Crystal record: Hf4PtSi3 (Pm)

This crystal was built from Ti4PtSi3 (Pm; itself made from TiSi by substitution) by replacing Ti by Hf.

PBE: plane-wave DFT (VASP), gave the structure
MACE-MPA-0: machine-learned potential, relaxed for itself

Computing times, on virtual CPUs of a shared server
Method | k-points | One run
PBE (VASP) | 7×10×6 | 3 min on 2 CPUs
MS2 (VASP) | 7×10×6 | 2.4 min on 8 CPUs
MACE-MPA-0 | n/a | 2 s on 1 CPU
One run is the wall time to compute the 8-atom cell from scratch, at fixed geometry with those k-points, plus any analysis of its bands, orbitals and charges, which differs between methods.

The density of states is a broadened average over interpolated bands, and can be 20% or more from the value at the Fermi level itself.

The crystal is monoclinic (Pm). Its primitive cell in JSON:
{"lattice_angstrom": [[-0.0197, 0.0, -5.3142], [0.0, -3.8099, 0.0], [-7.0836, 0.0, -0.0038]], "species": ["Si", "Si", "Si", "Hf", "Hf", "Hf", "Hf", "Pt"], "fractional": [[0.142, 0.0, 0.4577], [0.3594, 0.0, 0.9577], [0.6355, 0.5, 0.0433], [0.3826, 0.5, 0.6784], [0.6199, 0.0, 0.3207], [0.8752, 0.0, 0.8271], [0.1212, 0.5, 0.174], [0.8642, 0.5, 0.5411]]}

At 0 K, MACE-MPA-0 finds no imaginary vibration in a supercell of 32 atoms.

Property | PBE | MACE-MPA-0
Formation energy (eV/atom) | −0.846 | −0.885
Volume per atom (Å³) | 17.93 | 17.64
Bulk modulus (GPa) | n/a | 154
Density of states at E_F (states/eV per atom) | 0.58 | n/a

It has no band gap in PBE, and the states at the Fermi level are mainly Hf d.